Relaxed structures: ZrW2MoN2

The amount of B in ZrW2MoN2 was varied, by putting it in place of one N atom (next to 1 Mo and 5 W) in cells of 48, 24 and 12 atoms. In each cell the atoms and the lattice relaxed.

ZrW2MoN2 (P4mm), relaxed in r2SCAN (our DFT code):
{"group": "P4mm", "cell": {"a": 3.034, "c": 8.413}, "sites": [["Mo", "1a", 0, 0, 0.1308], ["N", "1a", 0, 0, 0.3846], ["N", "1b", 0.5, 0.5, 0.6028], ["W", "1a", 0, 0, 0.6527], ["W", "1b", 0.5, 0.5, 0.3393], ["Zr", "1b", 0.5, 0.5, 0.8899]]}

ZrW2MoN2 (P4mm), relaxed in PBEsol (our DFT code):
{"group": "P4mm", "cell": {"a": 3.02, "c": 8.328}, "sites": [["Mo", "1a", 0, 0, 0.1303], ["N", "1a", 0, 0, 0.3841], ["N", "1b", 0.5, 0.5, 0.6046], ["W", "1a", 0, 0, 0.6505], ["W", "1b", 0.5, 0.5, 0.3409], ["Zr", "1b", 0.5, 0.5, 0.8895]]}

ZrW2MoN2 (P4mm), relaxed in HSE06 (our DFT code):
{"group": "P4mm", "cell": {"a": 3.028, "c": 8.325}, "sites": [["Mo", "1a", 0, 0, 0.1302], ["N", "1a", 0, 0, 0.3836], ["N", "1b", 0.5, 0.5, 0.6039], ["W", "1a", 0, 0, 0.6529], ["W", "1b", 0.5, 0.5, 0.3395], ["Zr", "1b", 0.5, 0.5, 0.8899]]}

ZrW2MoN2 (P4mm), relaxed in optB88-vdW (CP2K):
{"group": "P4mm", "cell": {"a": 3.045, "c": 8.408}, "sites": [["Mo", "1a", 0, 0, 0.1293], ["N", "1a", 0, 0, 0.3848], ["N", "1b", 0.5, 0.5, 0.6038], ["W", "1a", 0, 0, 0.6518], ["W", "1b", 0.5, 0.5, 0.34], ["Zr", "1b", 0.5, 0.5, 0.8903]]}

B substituting for N (next to 1 Mo and 5 W) in ZrW2MoN2 (P4mm), 6.25% B, relaxed in r2SCAN (our DFT code):
{"group": "I4mm", "cell": {"a": 8.586, "c": 16.886}, "sites": [["B", "2a", 0, 0, 0.1903], ["Mo", "2a", 0, 0, 0.0629], ["Mo", "2a", 0, 0, 0.5662], ["Mo", "4b", 0, 0.5, 0.0669], ["Mo", "8c", 0.2499, 0.2499, 0.5656], ["N", "2a", 0, 0, 0.6938], ["N", "4b", 0, 0.5, 0.1932], ["N", "8c", 0.2499, 0.2499, 0.6923], ["N", "8d", 0, 0.249, 0.8022], ["N", "8d", 0, 0.2534, 0.3013], ["W", "2a", 0, 0, 0.3175], ["W", "2a", 0, 0, 0.8282], ["W", "4b", 0, 0.5, 0.3256], ["W", "8c", 0.2471, 0.2471, 0.3267], ["W", "8d", 0, 0.2477, 0.1693], ["W", "8d", 0, 0.2478, 0.6704], ["Zr", "8d", 0, 0.2492, 0.4451], ["Zr", "8d", 0, 0.2521, 0.9445]]}

B substituting for N (next to 1 Mo and 5 W) in ZrW2MoN2 (P4mm), 6.25% B, relaxed in PBEsol (our DFT code):
{"group": "I4mm", "cell": {"a": 8.55, "c": 16.704}, "sites": [["B", "2a", 0, 0, 0.1889], ["Mo", "2a", 0, 0, 0.0624], ["Mo", "2a", 0, 0, 0.5663], ["Mo", "4b", 0, 0.5, 0.0663], ["Mo", "8c", 0.25, 0.25, 0.0653], ["N", "2a", 0, 0, 0.6934], ["N", "4b", 0, 0.5, 0.1933], ["N", "8c", 0.25, 0.25, 0.6921], ["N", "8d", 0, 0.2496, 0.8027], ["N", "8d", 0, 0.2531, 0.3023], ["W", "2a", 0, 0, 0.3162], ["W", "2a", 0, 0, 0.8268], ["W", "4b", 0, 0.5, 0.3253], ["W", "8c", 0.2479, 0.2479, 0.3258], ["W", "8d", 0, 0.2492, 0.6711], ["W", "8d", 0, 0.2497, 0.1704], ["Zr", "8d", 0, 0.2488, 0.4449], ["Zr", "8d", 0, 0.252, 0.9444]]}

B substituting for N (next to 1 Mo and 5 W) in ZrW2MoN2 (P4mm), 6.25% B, relaxed in HSE06 (our DFT code):
{"group": "I4mm", "cell": {"a": 8.581, "c": 16.689}, "sites": [["B", "2a", 0, 0, 0.1872], ["Mo", "2a", 0, 0, 0.0619], ["Mo", "2a", 0, 0, 0.5667], ["Mo", "4b", 0, 0.5, 0.0662], ["Mo", "8c", 0.25, 0.25, 0.5653], ["N", "2a", 0, 0, 0.6939], ["N", "4b", 0, 0.5, 0.1926], ["N", "8c", 0.2499, 0.2499, 0.6919], ["N", "8d", 0, 0.2486, 0.8034], ["N", "8d", 0, 0.2543, 0.3016], ["W", "2a", 0, 0, 0.3126], ["W", "2a", 0, 0, 0.8292], ["W", "4b", 0, 0.5, 0.3262], ["W", "8c", 0.2453, 0.2453, 0.3271], ["W", "8d", 0, 0.2472, 0.6709], ["W", "8d", 0, 0.2491, 0.1695], ["Zr", "8d", 0, 0.2484, 0.4455], ["Zr", "8d", 0, 0.2525, 0.9445]]}

B substituting for N (next to 1 Mo and 5 W) in ZrW2MoN2 (P4mm), 12.5% B, relaxed in r2SCAN (our DFT code):
{"group": "I4mm", "cell": {"a": 6.08, "c": 16.903}, "sites": [["B", "2a", 0, 0, 0.1909], ["Mo", "2a", 0, 0, 0.0635], ["Mo", "2a", 0, 0, 0.5678], ["Mo", "4b", 0, 0.5, 0.0656], ["N", "2a", 0, 0, 0.6952], ["N", "4b", 0, 0.5, 0.1921], ["N", "8c", 0.2477, 0.2477, 0.8023], ["W", "2a", 0, 0, 0.3187], ["W", "2a", 0, 0, 0.8264], ["W", "4b", 0, 0.5, 0.3269], ["W", "8c", 0.2472, 0.2472, 0.1699], ["Zr", "8c", 0.2477, 0.2477, 0.4449]]}

B substituting for N (next to 1 Mo and 5 W) in ZrW2MoN2 (P4mm), 12.5% B, relaxed in PBEsol (our DFT code):
{"group": "I4mm", "cell": {"a": 6.052, "c": 16.743}, "sites": [["B", "2a", 0, 0, 0.1896], ["Mo", "2a", 0, 0, 0.0629], ["Mo", "2a", 0, 0, 0.5674], ["Mo", "4b", 0, 0.5, 0.0654], ["N", "2a", 0, 0, 0.6953], ["N", "4b", 0, 0.5, 0.192], ["N", "8c", 0.2474, 0.2474, 0.8031], ["W", "2a", 0, 0, 0.3174], ["W", "2a", 0, 0, 0.8261], ["W", "4b", 0, 0.5, 0.3258], ["W", "8c", 0.2489, 0.2489, 0.171], ["Zr", "8c", 0.2474, 0.2474, 0.4446]]}

B substituting for N (next to 1 Mo and 5 W) in ZrW2MoN2 (P4mm), 12.5% B, relaxed in HSE06 (our DFT code):
{"group": "I4mm", "cell": {"a": 6.079, "c": 16.688}, "sites": [["B", "2a", 0, 0, 0.1884], ["Mo", "2a", 0, 0, 0.063], ["Mo", "2a", 0, 0, 0.5673], ["Mo", "4b", 0, 0.5, 0.0651], ["N", "2a", 0, 0, 0.6948], ["N", "4b", 0, 0.5, 0.1918], ["N", "8c", 0.2469, 0.2469, 0.8031], ["W", "2a", 0, 0, 0.3149], ["W", "2a", 0, 0, 0.8278], ["W", "4b", 0, 0.5, 0.3276], ["W", "8c", 0.249, 0.249, 0.1704], ["Zr", "8c", 0.2476, 0.2476, 0.4452]]}

B substituting for N (next to 1 Mo and 5 W) in ZrW2MoN2 (P4mm), 25% B, relaxed in r2SCAN (our DFT code):
12
Lattice="-3.0419 3.0766 -0.0137 -3.0419 -3.0766 -0.0137 3.0796 0 8.4798" pbc="T T T"
Mo 0.026 -0.009 1.046
Mo -3.022 -0.009 1.153
W -1.499 -1.582 2.975
W -1.499 1.563 2.975
B -0.011 -0.009 3.112
N -3.016 -0.009 3.291
N -1.472 -1.674 5.202
W -0.133 -0.009 5.189
N -1.472 1.656 5.202
W -2.859 -0.009 5.562
Zr -1.457 -1.565 7.539
Zr -1.457 1.547 7.539

B substituting for N (next to 1 Mo and 5 W) in ZrW2MoN2 (P4mm), 25% B, relaxed in PBEsol (our DFT code):
12
Lattice="-3.0256 3.0561 -0.0101 -3.0256 -3.0561 -0.0101 3.0534 0 8.4177" pbc="T T T"
Mo 0.019 -0.009 1.023
Mo -3.012 -0.009 1.145
W -1.503 -1.575 2.971
W -1.503 1.557 2.971
B -0.023 -0.009 3.086
N -3.002 -0.009 3.265
N -1.467 -1.67 5.175
W -0.12 -0.009 5.175
N -1.467 1.652 5.175
W -2.84 -0.009 5.499
Zr -1.459 -1.559 7.483
Zr -1.459 1.541 7.483

B substituting for N (next to 1 Mo and 5 W) in ZrW2MoN2 (P4mm), 25% B, relaxed in HSE06 (our DFT code):
12
Lattice="-3.0389 3.0757 -0.018 -3.0389 -3.0757 -0.018 3.0891 0 8.3973" pbc="T T T"
Mo 0.032 -0.009 1.028
Mo -3.013 -0.009 1.137
W -1.498 -1.583 2.951
W -1.498 1.565 2.951
B -0.014 -0.009 3.059
N -3.02 -0.009 3.244
W -0.133 -0.009 5.117
N -1.458 -1.68 5.158
N -1.458 1.661 5.158
W -2.836 -0.009 5.505
Zr -1.441 -1.562 7.464
Zr -1.441 1.544 7.464

B substituting for N (next to 1 Mo and 5 W) in ZrW2MoN2 (P4mm), 25% B, relaxed in optB88-vdW (CP2K):
12
Lattice="-3.0478 3.0894 -0.0087 -3.0478 -3.0894 -0.0087 3.0717 0 8.4756" pbc="T T T"
Mo 0.018 -0.009 1.027
Mo -3.033 -0.009 1.141
W -1.512 -1.594 2.981
W -1.512 1.575 2.981
B -0.023 -0.009 3.116
N -3.022 -0.009 3.295
N -1.483 -1.688 5.21
W -0.133 -0.009 5.208
N -1.483 1.669 5.21
W -2.863 -0.009 5.554
Zr -1.471 -1.574 7.547
Zr -1.471 1.556 7.547
